Computed properties of Al2In3NAs3Sb (Cm)

This crystal was modelled from Al5NAs3Sb (Cm; itself made from AlAs by substitution) by replacing 60% of the Al by In in an ordered pattern.

VASP relaxed the cell in r2SCAN, with PBE PAW potentials (N, Al, As, In_d, Sb), a 520 eV cutoff, Gaussian smearing of 0.1 eV. A copy was also relaxed with PBEsol (GPAW) and the machine-learned potential PET-OMAD-S.

Computing times, on virtual CPUs of a shared Intel Xeon server
Method | k-points | One run
r2SCAN (VASP) | 8×6×8 | not given
r2SCAN (GPAW) | 8×6×8 | 40 min on 8 CPUs
PBEsol (GPAW) | 8×6×8 | 11 min on 8 CPUs
SCAN+rVV10 (VASP) | 8×6×8 | not given
HSE06 (VASP) | 4×3×4 | not given
PET-OMAD-S | n/a | under 1 s on 1 CPU
One run is the wall time to compute the 10-atom cell from scratch, at fixed geometry with those k-points, plus any analysis of its bands, orbitals and charges, which differs between methods.

data_Al2In3NAs3Sb
_symmetry_space_group_name_H-M 'Cm'
_symmetry_Int_Tables_number 8
_cell_length_a 21.165
_cell_length_b 4.129
_cell_length_c 5.688
_cell_angle_alpha 90
_cell_angle_beta 105.21
_cell_angle_gamma 90
loop_
_atom_site_label
_atom_site_fract_x
_atom_site_fract_y
_atom_site_fract_z
N1 0.1039 0 0.3172
Al1 0.0246 0 0.0737
Al2 0.1784 0 0.1959
In1 0.3916 0 0.3995
In2 0.6056 0 0.531
In3 0.8011 0 0.8152
As1 0.2822 0 0.5243
As2 0.6934 0 0.9664
As3 0.9131 0 0.1515
Sb1 0.5062 0 0.7753

Formation energy (eV/atom): r2SCAN gives −0.388, PBEsol gives −0.227, PET-OMAD-S gives −0.235
Volume per atom (Å³): r2SCAN gives 23.98, PBEsol gives 23.70, PET-OMAD-S gives 23.74
Bulk modulus (GPa): PET-OMAD-S gives 61

It has no band gap in r2SCAN.

At 0 K, PET-OMAD-S finds no imaginary vibration in a supercell of 80 atoms. Its r2SCAN energy of mixing from Al5NAs3Sb and In5NAs3Sb in the Cm structure is −54 meV/atom.